Computed properties of CoNi4Si10 (R-3m)

The starting structure is that of NiSi2 (Fm-3m), with 1/5 of the Ni replaced by Co in one ordered arrangement.

We optimised the atoms and lattice with plane-wave PBE in VASP, keeping the symmetry. For comparison we relaxed it with the machine-learned potential MACE-MPA-0.

Computing times, on virtual CPUs of a shared server
Method | k-points | One run
PBE (VASP) | 9×9×9 | 3.5 min on 8 CPUs
r2SCAN (VASP) | 9×9×9 | 13 min on 12 CPUs
MACE-MPA-0 | n/a | under 1 s on 1 CPU
One run is the wall time to compute the 15-atom cell from scratch, at fixed geometry with those k-points, plus any analysis of its bands, orbitals and charges, which differs between methods.

The density of states is a broadened average over interpolated bands, and can be 20% or more from the value at the Fermi level itself. The properties listed below are for a state with no moment on Co or Ni. The k-mesh alone can make changes of about 3% in the density of states, so its trend here is hardly resolved.

The crystal is trigonal, R-3m (No. 166, hexagonal axes), with a = 3.831 Å, c = 46.907 Å. Its sites are Si 6c (0, 0, 0.3490), 6c (0, 0, 0.0487), 6c (0, 0, 0.2506), 6c (0, 0, 0.4497), 6c (0, 0, 0.1499); Co 3a (0, 0, 0); Ni 6c (0, 0, 0.4000), 6c (0, 0, 0.2001).

Property | PBE | MACE-MPA-0
Formation energy (eV/atom) | −0.390 | −0.389
Volume per atom (Å³) | 13.25 | 13.34
Bulk modulus (GPa) | n/a | 174
Density of states within 0.4 eV of E_F (states/eV per atom) | 0.24 | n/a

It has no band gap in PBE. The tight-binding model GFN1-xTB disagrees on the volume per atom, giving 14.62 Å³.

At 0 K, MACE-MPA-0 finds no imaginary vibration in a supercell of 60 atoms.